Relaxed structures: TaSiC2

Superlattices of TaSiC2 and TaSnC2 were built with (0001) interfaces. Each has n planes of Si and then n of Sn, and n was varied. Indices refer to the conventional cell of the ordered crystal (P63mc). Each stands free: its atoms and lattice relaxed, so the two kinds of layer share one in-plane lattice. The two pure crystals are given unstrained, in the same structure.

Ta2SnSiC4 (P3m1), 2 + 2 superlattice, relaxed in PBEsol (VASP):
{"group": "P3m1", "cell": {"a": 3.329, "c": 22.638}, "sites": [["C", "1a", 0, 0, 0.2484], ["C", "1a", 0, 0, 0.5195], ["C", "1a", 0, 0, 0.7524], ["C", "1a", 0, 0, 0.9827], ["C", "1b", "1/3", "2/3", 0.1226], ["C", "1b", "1/3", "2/3", 0.6248], ["C", "1c", "2/3", "1/3", 0.3882], ["C", "1c", "2/3", "1/3", 0.8589], ["Si", "1b", "1/3", "2/3", 0.5382], ["Si", "1c", "2/3", "1/3", 0.7735], ["Sn", "1b", "1/3", "2/3", 0.0224], ["Sn", "1c", "2/3", "1/3", 0.2876], ["Ta", "1a", 0, 0, 0.1571], ["Ta", "1a", 0, 0, 0.4228], ["Ta", "1a", 0, 0, 0.6569], ["Ta", "1a", 0, 0, 0.892]]}

Ta2SnSiC4 (P3m1), 3 + 3 superlattice, relaxed in PBEsol (VASP):
{"group": "P3m1", "cell": {"a": 3.329, "c": 33.952}, "sites": [["C", "1a", 0, 0, 0.1607], ["C", "1a", 0, 0, 0.3373], ["C", "1a", 0, 0, 0.5178], ["C", "1a", 0, 0, 0.6735], ["C", "1a", 0, 0, 0.8302], ["C", "1a", 0, 0, 0.9836], ["C", "1b", "1/3", "2/3", 0.0768], ["C", "1b", "1/3", "2/3", 0.4304], ["C", "1b", "1/3", "2/3", 0.7445], ["C", "1c", "2/3", "1/3", 0.2537], ["C", "1c", "2/3", "1/3", 0.5881], ["C", "1c", "2/3", "1/3", 0.901], ["Si", "1b", "1/3", "2/3", 0.6873], ["Si", "1c", "2/3", "1/3", 0.5305], ["Si", "1c", "2/3", "1/3", 0.8439], ["Sn", "1b", "1/3", "2/3", 0.0099], ["Sn", "1b", "1/3", "2/3", 0.3633], ["Sn", "1c", "2/3", "1/3", 0.1866], ["Ta", "1a", 0, 0, 0.0997], ["Ta", "1a", 0, 0, 0.2764], ["Ta", "1a", 0, 0, 0.4534], ["Ta", "1a", 0, 0, 0.6097], ["Ta", "1a", 0, 0, 0.7665], ["Ta", "1a", 0, 0, 0.923]]}
